Monoclinic InGa5Bi6 from first principles

InGa5Bi6 was built from InBi (P4/mmm) by replacing 83.3% of the In by Ga in an ordered pattern.

We optimised the atoms and lattice with plane-wave r2SCAN in VASP, keeping the symmetry. For comparison we relaxed it with PBEsol (GPAW) and the machine-learned potential MACE-MPA-0.

Computing times, on virtual CPUs of a shared Intel Xeon server
Method | k-points | One run
r2SCAN (VASP) | 5×5×4 | not given
r2SCAN (GPAW) | 5×5×4 | 15 min on 8 CPUs
PBEsol (GPAW) | 5×5×4 | 3.9 min on 4 CPUs
MACE-MPA-0 | n/a | under 1 s on 1 CPU
One run is the wall time to compute the 12-atom cell from scratch, at fixed geometry with those k-points, plus any analysis of its bands, orbitals and charges, which differs between methods.

The density of states is a broadened average over interpolated bands, and can be 20% or more from the value at the Fermi level itself. The k-mesh alone changes the proportions of a cell here by 3.9%, so axial ratios and single lattice constants are uncertain by about that much.

Method | Formation energy (eV/atom) | Volume per atom (Å³) | Density of states within 0.4 eV of E_F (states/eV per atom)
r2SCAN | 0.215 | 26.53 | 0.44
PBEsol | 0.071 | 25.57 | 0.46
MACE-MPA-0 | 0.071 | 26.95 | n/a

It has no band gap in r2SCAN. With 6×6×6 k-points in place of 5×5×4, r2SCAN gives a density of states within 0.4 eV of E_F of 0.49 states/eV per atom.

At 0 K, MACE-MPA-0 finds a vibration that is very soft or unstable. In r2SCAN it is unstable against its elements.

data_InGa5Bi6
_symmetry_space_group_name_H-M 'C2/m'
_symmetry_Int_Tables_number 12
_cell_length_a 9.824
_cell_length_b 9.059
_cell_length_c 7.504
_cell_angle_alpha 90
_cell_angle_beta 107.58
_cell_angle_gamma 90
loop_
_atom_site_label
_atom_site_fract_x
_atom_site_fract_y
_atom_site_fract_z
Ga1 0.3007 0 0.3168
Ga2 0.1348 0 0.6414
In1 0 0 0
Ga3 0 0.5 0
Bi1 0.0872 0.2792 0.338
Bi2 0.25 0.25 0